Relaxed structures: Co2GaAl

Films of Co2GaAl with (110) faces were cut to different thicknesses. Each has the bulk's composition, and bare surfaces. The in-plane lattice was held at the bulk's, and all atoms relaxed.

Co2GaAl (P4/mmm), relaxed in PBE (GPAW):
{"group": "P4/mmm", "cell": {"a": 2.876, "c": 5.741}, "sites": [["Al", "1b", 0, 0, 0.5], ["Co", "2h", 0.5, 0.5, 0.2512], ["Ga", "1a", 0, 0, 0]]}

The (110) surface of Co2GaAl (P4/mmm), 4.1 Å film, relaxed in PBE (GPAW):
8
Lattice="5.7408 0 0 0 4.067 0 0 0 15.029" pbc="T T F"
Ga 0 2.033 6.278
Al 2.87 2.033 6.396
Co 1.42 0 6.637
Co 4.321 0 6.637
Co 1.42 2.033 8.392
Co 4.321 2.033 8.392
Al 2.87 0 8.632
Ga 0 0 8.751

The (110) surface of Co2GaAl (P4/mmm), 6.1 Å film, relaxed in PBE (GPAW):
12
Lattice="5.7408 0 0 0 4.067 0 0 0 17.0579" pbc="T T F"
Ga 0 2.033 6.289
Al 2.87 2.033 6.467
Co 1.423 0 6.582
Co 4.318 0 6.582
Ga 0 0 8.529
Al 2.87 0 8.529
Co 1.423 2.033 8.529
Co 4.318 2.033 8.529
Co 1.423 0 10.476
Co 4.318 0 10.476
Al 2.87 2.033 10.591
Ga 0 2.033 10.769

The (110) surface of Co2GaAl (P4/mmm), 8.1 Å film, relaxed in PBE (GPAW):
16
Lattice="5.7408 0 0 0 4.067 0 0 0 19.0869" pbc="T T F"
Ga 0 2.033 6.259
Al 2.87 2.033 6.437
Co 1.421 0 6.585
Co 4.32 0 6.585
Ga 0 0 8.528
Al 2.87 0 8.534
Co 1.437 2.033 8.538
Co 4.304 2.033 8.538
Co 1.437 0 10.549
Co 4.304 0 10.549
Ga 0 2.033 10.559
Al 2.87 2.033 10.553
Co 1.421 2.033 12.502
Co 4.32 2.033 12.502
Al 2.87 0 12.649
Ga 0 0 12.828

The (110) surface of Co2GaAl (P4/mmm), 10.1 Å film, relaxed in PBE (GPAW):
20
Lattice="5.7408 0 0 0 4.067 0 0 0 21.1158" pbc="T T F"
Ga 0 2.033 6.243
Al 2.87 2.033 6.431
Co 1.422 0 6.582
Co 4.319 0 6.582
Ga 0 0 8.517
Al 2.87 0 8.519
Co 1.437 2.033 8.544
Co 4.304 2.033 8.544
Co 1.444 0 10.558
Co 4.296 0 10.558
Ga 0 2.033 10.558
Al 2.87 2.033 10.558
Ga 0 0 12.599
Al 2.87 0 12.596
Co 1.437 2.033 12.572
Co 4.304 2.033 12.572
Co 1.422 0 14.533
Co 4.319 0 14.533
Al 2.87 2.033 14.685
Ga 0 2.033 14.873
